Monoclinic NaY2AgSe4 from first principles

The starting structure is a calculated one from the Alexandria database (agm004776613).

r2SCAN: meta-GGA DFT (our DFT code), gave the structure
HSE06: hybrid DFT (VASP), at the r2SCAN geometry
PBEsol: plane-wave DFT (our DFT code), relaxed for itself

Computing times, on virtual CPUs of a shared AMD EPYC server
Method | k-points | One run
r2SCAN (our DFT code) | 4×7×4 | 45 s on 1 CPU
PBEsol (our DFT code) | 4×7×4 | 37 s on 1 CPU
MS2 (VASP) | 4×7×4 | not given
TASK (VASP) | 4×7×4 | not given
HSE06 (VASP) | 2×4×2 | not given
DD-r2SCANH (our DFT code) | 2×4×2 | 67 s on 1 CPU
One run is the wall time to compute the 8-atom cell from scratch, at fixed geometry with those k-points, plus any analysis of its bands, orbitals and charges, which differs between methods. One run of DD-r2SCANH (our DFT code) leaves out the run for its permittivity.

The crystal is monoclinic (P2/m). Its primitive cell in JSON:
{"lattice_angstrom": [[7.1476, 0.0, 0.0201], [0.0, 4.1316, 0.0], [-2.4434, 0.0, 6.7134]], "species": ["Na", "Se", "Se", "Se", "Se", "Y", "Y", "Ag"], "fractional": [[0.0, 0.0, 0.0], [0.2493, 0.0, 0.7401], [0.7507, 0.0, 0.2599], [0.2544, 0.5, 0.2637], [0.7456, 0.5, 0.7363], [0.0, 0.5, 0.5], [0.5, 0.0, 0.5], [0.5, 0.5, 0.0]]}

Na has 6 Se at 2.97 to 2.98 Å; Y has 6 Se at 2.86 to 2.88 Å; Ag has 6 Se at 2.94 to 2.98 Å.

Property | r2SCAN | HSE06 | PBEsol
Band gap (eV) | 1.97 | 2.54 | 1.39
Formation energy (eV/atom) | −1.700 | n/a | −1.432
Volume per atom (Å³) | 24.81 | n/a | 23.82
Bulk modulus (GPa) | n/a | n/a | 54
Long-wavelength refractive index | 2.55 | n/a | 2.80
Shear modulus (GPa) | n/a | n/a | 22

In r2SCAN the gap is indirect; the valence edge is mainly Se p; the conduction edge is mainly Y d.

At 0 K, r2SCAN finds no imaginary vibration at the zone centre, though PBEsol finds a vibration that is very soft or unstable.